Relaxed structures: MoReS4

Biaxial strain was applied to a sheet of MoReS4 in its plane. Positive strain is tensile. Only the atoms relaxed in the strained cells.

A sheet of MoReS4, -1.5% biaxial strain in its plane, relaxed in PBE (VASP):
6
Lattice="5.4792 0 0 0 3.0955 0 0 0 16.2667" pbc="T T F"
S 0.909 1.548 6.471
S 3.664 0 6.615
Mo 0.114 0 8.133
Re 2.612 1.548 8.133
S 3.664 0 9.652
S 0.909 1.548 9.796

A sheet of MoReS4, -0.75% biaxial strain in its plane, relaxed in PBE (VASP):
6
Lattice="5.5209 0 0 0 3.1191 0 0 0 16.2667" pbc="T T F"
S 0.916 1.56 6.485
S 3.691 0 6.627
Mo 0.115 0 8.133
Re 2.633 1.56 8.133
S 3.691 0 9.64
S 0.916 1.56 9.782

A sheet of MoReS4, +0.75% biaxial strain in its plane, relaxed in PBE (VASP):
6
Lattice="5.6043 0 0 0 3.1662 0 0 0 16.2667" pbc="T T F"
S 0.932 1.583 6.52
S 3.743 0 6.647
Mo 0.109 0 8.133
Re 2.684 1.583 8.133
S 3.743 0 9.619
S 0.932 1.583 9.747

A sheet of MoReS4, +1.5% biaxial strain in its plane, relaxed in PBE (VASP):
6
Lattice="5.646 0 0 0 3.1898 0 0 0 16.2667" pbc="T T F"
S 0.942 1.595 6.54
S 3.766 0 6.656
Mo 0.101 0 8.133
Re 2.715 1.595 8.133
S 3.766 0 9.611
S 0.942 1.595 9.726
